HoFe4C4 (P42/nmc)

The starting structure is that of TbRh4B4 (P42/nmc), with Tb replaced by Ho, Rh replaced by Fe, and B replaced by C.

Method
VASP relaxed the atoms and the lattice in PBE, with PBE PAW potentials (C, Fe_pv, Ho_3), a 520 eV cutoff, Gaussian smearing of 0.1 eV and 6×6×4 k-points along the computed cell's own vectors. The spins are collinear and spin–orbit coupling is left out, so no moment has an orbital part. An atom's moment is the part within a sphere round it, so the atoms' moments needn't add up to the cell's. In a test, a search of spin orders like the one below ended with antiparallel spins for three in four known antiferromagnets, and with parallel ones for seven in eight ferromagnets.

Computing times, on virtual CPUs of a shared Intel Xeon server
Method | k-points | Work | Runs | Total CPU time
PBE (VASP) | 6×6×4 | 1 cell of 18 atoms, relaxed | 5 | 85 min
A total includes any relaxation, mostly from another method's geometry, and further runs for band edges, spin states, other properties or references, whose cells and meshes can differ.

The 4f electrons of Ho are frozen in the core, as in Ho³⁺, so no computed moment includes theirs. By Hund's rules the free ion has 10 μB, from spin and orbit together, and a crystal's field can lower that. The PBE formation energy is against the pure elements, each relaxed by the same method, and has no fitted corrections. In a test on known compounds, such values lay typically 0.05 eV per atom from measured enthalpies, and over 0.18 in one case of ten.

Results
Net spin moment of the 18-atom cell, without the 4f electrons of Ho: PBE gives 2.34 μB
Formation energy: PBE gives 0.116 eV/atom
Volume: PBE gives 9.03 Å³ per atom

In PBE the state given has parallel spins, and no gap or one of under 0.1 eV. Its spins started with sizes of 3 μB on Fe. The crystal was first relaxed from a start with parallel spins, and two other patterns of signs were then tried at that geometry. The first state is the one given. The nearest other had no atom with a moment of 0.1 μB or more, with a net moment of 0.00 μB for this cell, and lay 1 meV per atom of Fe above it. So small a difference leaves the true order open. The relaxation kept the symmetry of the atoms and their starting spins. Any distortions of under 0.02 Å were then averaged out.

As the formation energy is positive, the crystal is unstable against its elements in this method.

Structure
The crystal is tetragonal (P42/nmc). Its 18-atom cell in POSCAR format:
HoFe4C4
1.0
4.8492 0 0
0 4.8492 0
0 0 6.9102
C Fe Ho
8 8 2
Direct
0.8435 0.5 0.1482
0.1565 0.5 0.1482
0 0.3435 0.6482
0 0.6565 0.6482
0.6565 0 0.3518
0.3435 0 0.3518
0.5 0.1565 0.8518
0.5 0.8435 0.8518
0.2551 0.5 0.8603
0.7449 0.5 0.8603
0 0.7551 0.3603
0 0.2449 0.3603
0.2449 0 0.6397
0.7551 0 0.6397
0.5 0.7449 0.1397
0.5 0.2551 0.1397
0 0 0
0.5 0.5 0.5

Spin moments in μB, without the 4f electrons of Ho, in the same order of atoms:
PBE: −0.01 −0.01 −0.01 −0.01 −0.01 −0.01 −0.01 −0.01 0.31 0.31 0.31 0.31 0.31 0.31 0.31 0.31 −0.03 −0.03